Triclinic RbNbI4Cl2 from first principles

This crystal was built from RbNbCl6 (R-3) by replacing 66.7% of the Cl by I in an ordered pattern.

Method
The geometry is from PBEsol (VASP, 450 eV cutoff) under symmetry constraints. Single-point runs followed with the hybrid HSE06 (VASP). Values from the machine-learned potential PET-OMAD-S follow a separate relaxation.

Computing times, on virtual CPUs of a shared AMD EPYC server
Method | k-points | One run
PBEsol (VASP) | 4×4×4 | 3.5 min on 1 CPU
HSE06 (VASP) | 3×3×3 | 6.6 min on 16 CPUs
sX-LDA (VASP) | 3×3×3 | 14 min on 16 CPUs
PET-OMAD-S | n/a | under 1 s on 1 CPU
One run is the wall time to compute the 8-atom cell from scratch, at fixed geometry with those k-points, plus any analysis of its bands, orbitals and charges, which differs between methods. Semilocal runs correct the energies, forces and stresses of HSE06 (VASP) and sX-LDA (VASP) for a coarse k-mesh, and a single run's time leaves them out.

The cell's proportions changed by 52% as it relaxed. Spin-orbit coupling is left out of the properties listed below, though the crystal holds I. The formation energy's elemental references include the I2 molecule. The HSE06 k-mesh is coarse, which can put its gap about 0.05 eV off.

Structure
The crystal is triclinic (P-1). Its primitive cell in extended XYZ format, in Å:
8
Lattice="5.2968 4.0619 2.9494 -5.1488 2.5971 4.088 -1.2662 -5.557 2.4764" pbc="T T T"
Cl -1.823 1.987 3.406
Cl 0.705 -0.885 6.108
I 1.648 1.058 3.197
I -2.767 0.044 6.317
I -1.254 -1.581 3.148
I 0.135 2.683 6.366
Rb 0 0 0
Nb -0.559 0.551 4.757

Properties
Property | Method and value
Band gap (eV) | PBEsol gives 0.62, HSE06 gives 1.23
Formation energy (eV/atom) | PBEsol gives −1.113, PET-OMAD-S gives −1.069
Volume per atom (Å³) | PBEsol gives 34.91, PET-OMAD-S gives 35.35
Bulk modulus (GPa) | PBEsol gives 10
Harmonic-mean hole mass (m_e) | PBEsol gives 0.46, HSE06 gives 0.50

In PBEsol the gap is direct; the valence edge is mainly I p; the conduction edge is mainly Nb d. Local-orbital LDA in the program SIESTA disagrees on the volume per atom, giving 31.80 Å³.

Stability
At 0 K, PBEsol finds no imaginary vibration at the zone centre, though PET-OMAD-S finds almost no stiffness against one strain.